Ba2CrO4 (Pnma)

The starting structure is Materials Project mp-17520.

Method
VASP relaxed the atoms and the lattice in PBE+U, with PBE PAW potentials (O, Cr_pv, Ba_sv_GW), a 520 eV cutoff, Gaussian smearing of 0.05 eV, U = 3.7 eV on Cr d and 3×4×2 k-points along the computed cell's own vectors. r2SCAN was run once at that geometry, with no U, from the same starting spins. Its potential for Cr has the 3p shell in the core. The spins are collinear and spin–orbit coupling is left out, so no moment has an orbital part. An atom's moment is the part within a sphere round it, so the atoms' moments needn't add up to the cell's. In a test, such moments on V to Ni lay typically 0.2 to 0.4 μB from measured ordered moments. In a test, a search of spin orders like the one below ended with antiparallel spins for three in four known antiferromagnets, and with parallel ones for seven in eight ferromagnets.

Computing times, on virtual CPUs of a shared Intel Xeon server
Method | k-points | Work | Runs | Total CPU time
PBE+U (VASP) | 3×4×2 | 1 cell of 28 atoms, relaxed | 6 | 5.7 h
r2SCAN (VASP) | 3×4×2 | 1 cell of 28 atoms, fixed geometry | 1 | 1.9 h
A total includes any relaxation, mostly from another method's geometry, and further runs for band edges, spin states, other properties or references, whose cells and meshes can differ.

The PBE+U formation energy is against the pure elements, each relaxed by the same method but with no U on Cr. It includes the fitted corrections of Wang et al. (2021) that the Materials Project uses: −0.687 eV for each O and −1.999 eV for each Cr. In a test on known compounds, such values lay typically 0.05 eV per atom from measured enthalpies, and over 0.18 in one case of ten. It doesn't show whether the crystal is stable against other compounds.

Structure
The crystal is orthorhombic (Pnma). Its 28-atom cell in fractional coordinates:
a, b, c = 7.676, 5.987, 10.689 Å; α, β, γ = 90°, 90°, 90°
O 0.1933 0.5028 0.3522
O 0.8067 0.0028 0.6478
O 0.6933 0.9972 0.1478
O 0.3067 0.4972 0.8522
O 0.8067 0.4972 0.6478
O 0.1933 0.9972 0.3522
O 0.3067 0.0028 0.8522
O 0.6933 0.5028 0.1478
O 0.8114 0.25 0.4216
O 0.1886 0.75 0.5784
O 0.3114 0.25 0.0784
O 0.6886 0.75 0.9216
O 0.0144 0.75 0.0764
O 0.9856 0.25 0.9236
O 0.4856 0.25 0.5764
O 0.5144 0.75 0.4236
Cr 0.7167 0.25 0.5784
Cr 0.2833 0.75 0.4216
Cr 0.2167 0.25 0.9216
Cr 0.7833 0.75 0.0784
Ba 0.9969 0.25 0.1981
Ba 0.5031 0.75 0.6981
Ba 0.4969 0.25 0.3019
Ba 0.0031 0.75 0.8019
Ba 0.6522 0.25 0.9319
Ba 0.3478 0.75 0.0681
Ba 0.1522 0.25 0.5681
Ba 0.8478 0.75 0.4319

Spin moments in μB, in the same order of atoms:
PBE+U: −0.01 −0.01 −0.01 −0.01 −0.01 −0.01 −0.01 −0.01 0.00 0.00 0.00 0.00 −0.01 −0.01 −0.01 −0.01 1.95 1.95 1.95 1.95 0.00 0.00 0.00 0.00 0.00 0.00 0.00 0.00
r2SCAN: 0.01 0.01 0.01 0.01 0.01 0.01 0.01 0.01 0.02 0.02 0.02 0.02 0.01 0.01 0.01 0.01 1.82 1.82 1.82 1.82 0.00 0.00 0.00 0.00 0.00 0.00 0.00 0.00

Results
Net spin moment of the 28-atom cell: PBE+U gives 8.00 μB, r2SCAN gives 8.00 μB
Formation energy: PBE+U gives −2.769 eV/atom
Volume: PBE+U gives 17.54 Å³ per atom

In PBE+U the state given has parallel spins, and a gap at the computed k-points. Its spins started with sizes of 4 μB on Cr. The crystal was first relaxed from a start with parallel spins, and two other patterns of signs were then tried at that geometry. The first state is the one given. The nearest other had antiparallel spins that cancel, and lay within 1 meV per atom of Cr of it, above or below. So small a difference leaves the true order open. The relaxation kept the symmetry of the atoms and their starting spins. Any distortions of under 0.02 Å were then averaged out.

Experiment
The measured lattice constant b is 5.9136 Å (Liu et al., 1993), while PBE+U gives 5.987 Å. The measured lattice constant a is 7.6285 Å (Liu et al., 1993), while PBE+U gives 7.676 Å. The measured lattice constant c is 10.4639 Å (Liu et al., 1993), while PBE+U gives 10.689 Å.